AlB3P2Bi2 (Cmm2)

AlB3P2Bi2 was built from AlB3P2Sb2 (Cmm2; itself made from BP by substitution) by replacing Sb by Bi.

Method
We optimised the atoms and lattice with plane-wave r2SCAN in our DFT code, keeping the symmetry. For comparison we relaxed it with PBEsol (our DFT code), the machine-learned potential PET-OMat-S and LAK (VASP).

Computing times, on virtual CPUs of a shared AMD EPYC server
Method | k-points | One run
r2SCAN (our DFT code) | 8×8×8 | 1.9 min on 1 CPU
r2SCAN (VASP) | 8×8×8 | not given
PBEsol (our DFT code) | 8×8×8 | 49 s on 1 CPU
r2SCAN-L (VASP) | 8×8×8 | not given
LAK (VASP) | 8×8×8 | not given
HSE06 (VASP) | 8×8×8 | not given
PET-OMat-S | n/a | under 1 s on 1 CPU
One run is the wall time to compute the 8-atom cell from scratch, at fixed geometry with those k-points, plus any analysis of its bands, orbitals and charges, which differs between methods. HSE06 (VASP) takes its exact exchange from every second k-point along each axis.

A machine-learned potential finds that this structure, once disturbed, distorts and gains at least 138 meV per atom. The formation energy's elemental references include orthorhombic P. The density of states is a broadened average over interpolated bands, and can be 20% or more from the value at the Fermi level itself.

Structure
The crystal is orthorhombic (Cmm2). Its primitive cell in POSCAR format:
AlB3P2Bi2
1.0
3.3307 -3.7536 0
3.3307 3.7536 0
0 0 5.7766
B Al P Bi
3 1 2 2
Direct
0 0 0.9014
0.5 0 0.5518
0 0.5 0.5518
0.5 0.5 0.9383
0.7731 0.2269 0.7354
0.2269 0.7731 0.7354
0.2384 0.2384 0.2929
0.7616 0.7616 0.2929

Stability
At 0 K, r2SCAN finds it unstable, with imaginary vibration at the zone centre (down to 115i cm⁻¹). In r2SCAN it is unstable against its elements.

Properties
Property | r2SCAN | PBEsol | PET-OMat-S | LAK
Formation energy (eV/atom) | 0.370 | 0.378 | 0.414 | 0.462
Volume per atom (Å³) | 18.06 | 17.69 | 18.36 | 18.76
Density of states at E_F (states/eV per atom) | 0.30 | 0.31 | n/a | 0.32
Highest phonon at Γ (cm⁻¹) | 705 | 704 | 681 | n/a

It has no band gap in r2SCAN. It has none in HSE06 either. The hybrid HSE06 in our DFT code has no result, as it relaxes the crystal to another structure.